Relaxed structures: GdTaO4

The amount of C in GdTaO4 was varied, by putting it in place of one O atom (3-fold site) in cells of 24 and 12 atoms. In each cell the atoms and the lattice relaxed.

GdTaO4 (P2/c), spin-polarized, relaxed in PBE0-1/3:
{"group": "P2/c", "cell": {"a": 5.16, "b": 5.513, "c": 5.339, "beta": 96.73}, "sites": [["Gd", "2e", 0, 0.2327, 0.75], ["O", "4g", 0.2533, 0.0906, 0.1056], ["O", "4g", 0.2734, 0.4363, 0.4952], ["Ta", "2f", 0.5, 0.3106, 0.25]]}

C substituting for O (3-fold site) in GdTaO4 (P2/c), 6.25% C, spin-polarized, relaxed in PBEsol:
24
Lattice="4.6031 0.038 5.3573 -5.0485 5.3735 -0.1142 -5.2608 -5.5692 -0.0141" pbc="T T T"
O -6.475 2.383 0.011
O -6.66 -3.132 0.065
C -8.55 -0.069 0.237
O -3.842 0.277 0.442
Gd -5.389 -1.4 1.267
Ta -2.734 1.556 1.251
Ta -2.758 -3.726 1.359
Gd -0.204 -1.358 1.376
O -6.637 0.397 2.049
O -1.483 0.436 2.074
O -4.163 -3.142 2.548
O -4.02 2.289 2.516
O -1.656 3.023 2.693
O -1.773 -2.399 2.796
O -4.227 -0.53 3.034
O 0.993 -0.462 3.149
Gd -0.539 -4.17 3.995
Gd -0.392 1.223 3.953
Ta -2.906 3.753 3.952
Ta -3.186 -1.648 4.108
O -1.744 -0.525 4.707
O 3.351 -0.399 4.817
O 0.791 2.867 5.193
O 0.776 -2.509 5.269

C substituting for O (3-fold site) in GdTaO4 (P2/c), 6.25% C, spin-polarized, relaxed in r2SCAN:
24
Lattice="4.6413 0.0685 5.4197 -5.0534 5.397 -0.1169 -5.2959 -5.6227 -0.0529" pbc="T T T"
O -6.686 -3.173 0.043
O -6.483 2.385 0.007
C -8.616 -0.068 0.224
O -3.843 0.285 0.429
Ta -2.74 1.555 1.245
Ta -2.766 -3.76 1.348
Gd -5.395 -1.428 1.26
Gd -0.209 -1.365 1.387
O -6.658 0.397 2.046
O -1.496 0.451 2.094
O -4.201 -3.208 2.487
O -4.025 2.285 2.499
O -1.651 3.061 2.735
O -1.806 -2.411 2.811
O -4.221 -0.566 3.047
O 1.003 -0.477 3.185
Gd -0.533 -4.189 4.007
Gd -0.368 1.252 3.981
Ta -2.879 3.8 3.993
Ta -3.159 -1.628 4.143
O -1.727 -0.522 4.748
O 3.365 -0.375 4.875
O 0.842 2.921 5.228
O 0.81 -2.503 5.293

C substituting for O (3-fold site) in GdTaO4 (P2/c), 6.25% C, spin-polarized, relaxed in PBE0-1/3:
24
Lattice="4.62 0.0515 5.3759 -5.0572 5.4059 -0.1097 -5.2814 -5.6139 -0.0267" pbc="T T T"
O -6.684 -3.172 0.04
O -6.493 2.385 0.003
C -8.621 -0.046 0.26
O -3.845 0.319 0.461
Gd -5.392 -1.41 1.267
Ta -2.734 1.582 1.253
Ta -2.756 -3.733 1.366
Gd -0.217 -1.364 1.377
O -6.655 0.423 2.038
O -1.485 0.465 2.065
O -4.175 -3.188 2.533
O -4.017 2.295 2.53
O -1.67 3.053 2.686
O -1.811 -2.411 2.783
O -4.228 -0.567 3.051
O 0.986 -0.498 3.181
Gd -5.596 1.197 3.884
Gd -0.374 1.233 3.965
Ta -2.906 3.765 3.958
Ta -3.172 -1.643 4.126
O -1.747 -0.547 4.717
O 3.343 -0.423 4.816
O 0.826 2.917 5.221
O 0.8 -2.512 5.29

C substituting for O (3-fold site) in GdTaO4 (P2/c), 6.25% C, spin-polarized, relaxed in HSE06:
24
Lattice="4.628 0.0517 5.389 -5.0636 5.418 -0.1119 -5.2913 -5.6294 -0.0263" pbc="T T T"
O -6.693 -3.183 0.042
O -6.5 2.389 0.001
C -8.629 -0.049 0.255
O -3.854 0.32 0.461
Gd -5.401 -1.416 1.27
Ta -2.737 1.584 1.255
Ta -2.763 -3.747 1.366
Gd -0.217 -1.369 1.382
O -6.664 0.421 2.043
O -1.488 0.465 2.072
O -4.184 -3.203 2.535
O -4.023 2.297 2.532
O -1.669 3.062 2.692
O -1.812 -2.415 2.792
O -4.239 -0.574 3.058
O 0.986 -0.501 3.19
Gd -5.604 1.2 3.89
Gd -0.372 1.236 3.974
Ta -2.906 3.774 3.967
Ta -3.178 -1.648 4.137
O -1.751 -0.546 4.732
O 3.349 -0.423 4.831
O 0.827 2.926 5.23
O 0.8 -2.518 5.302

C substituting for O (3-fold site) in GdTaO4 (P2/c), 12.5% C, spin-polarized, relaxed in PBEsol:
12
Lattice="-5.1705 -0.183 -0.1262 0.4894 0.0678 -5.3106 -0.1985 -5.4929 0.0468" pbc="T T T"
O -1.026 -2.916 -5.161
C -3.125 -5.465 -4.98
Ta -2.348 -3.764 -3.994
Gd 0.206 -1.3 -3.936
O -1.135 -4.946 -3.169
O -3.748 -3.182 -2.83
O -1.336 -2.377 -2.503
O -3.702 -0.557 -2.346
Gd -0.075 -4.147 -1.328
Ta -2.658 -1.604 -1.2
O -1.212 -0.46 -0.599
O -3.948 -2.747 -0.169

C substituting for O (3-fold site) in GdTaO4 (P2/c), 12.5% C, spin-polarized, relaxed in r2SCAN:
12
Lattice="-5.1823 -0.2236 -0.1788 0.4413 0.0122 -5.4063 -0.2387 -5.5348 -0.0159" pbc="T T T"
O -1.057 -2.96 -5.249
C -3.257 -5.566 -5.125
Ta -2.414 -3.884 -4.17
Gd 0.178 -1.348 -4.012
O -1.235 -5.032 -3.269
O -3.885 -3.361 -3.129
O -1.436 -2.434 -2.542
O -3.749 -0.68 -2.38
Gd -0.112 -4.177 -1.422
Ta -2.612 -1.583 -1.212
O -1.202 -0.423 -0.586
O -3.914 -2.805 -0.331

C substituting for O (3-fold site) in GdTaO4 (P2/c), 12.5% C, spin-polarized, relaxed in PBE0-1/3:
12
Lattice="-5.1841 -0.224 -0.1643 0.4552 0.0232 -5.3754 -0.2398 -5.5301 -0.0043" pbc="T T T"
O -1.049 -2.944 -5.222
C -3.23 -5.543 -5.065
Ta -2.397 -3.832 -4.108
Gd 0.185 -1.338 -3.985
O -1.222 -5.012 -3.254
O -3.893 -3.356 -3.088
O -1.465 -2.448 -2.548
O -3.744 -0.684 -2.347
Gd -0.108 -4.182 -1.407
Ta -2.611 -1.58 -1.187
O -1.188 -0.447 -0.601
O -3.906 -2.797 -0.288

C substituting for O (3-fold site) in GdTaO4 (P2/c), 12.5% C, spin-polarized, relaxed in HSE06:
12
Lattice="-5.1903 -0.2266 -0.1701 0.4505 0.0199 -5.3949 -0.2423 -5.5389 -0.0081" pbc="T T T"
O -1.054 -2.951 -5.239
C -3.242 -5.558 -5.095
Ta -2.408 -3.854 -4.138
Gd 0.182 -1.343 -4.001
O -1.23 -5.024 -3.265
O -3.9 -3.369 -3.114
O -1.461 -2.447 -2.548
O -3.755 -0.69 -2.358
Gd -0.113 -4.186 -1.418
Ta -2.614 -1.583 -1.194
O -1.195 -0.438 -0.595
O -3.913 -2.805 -0.304
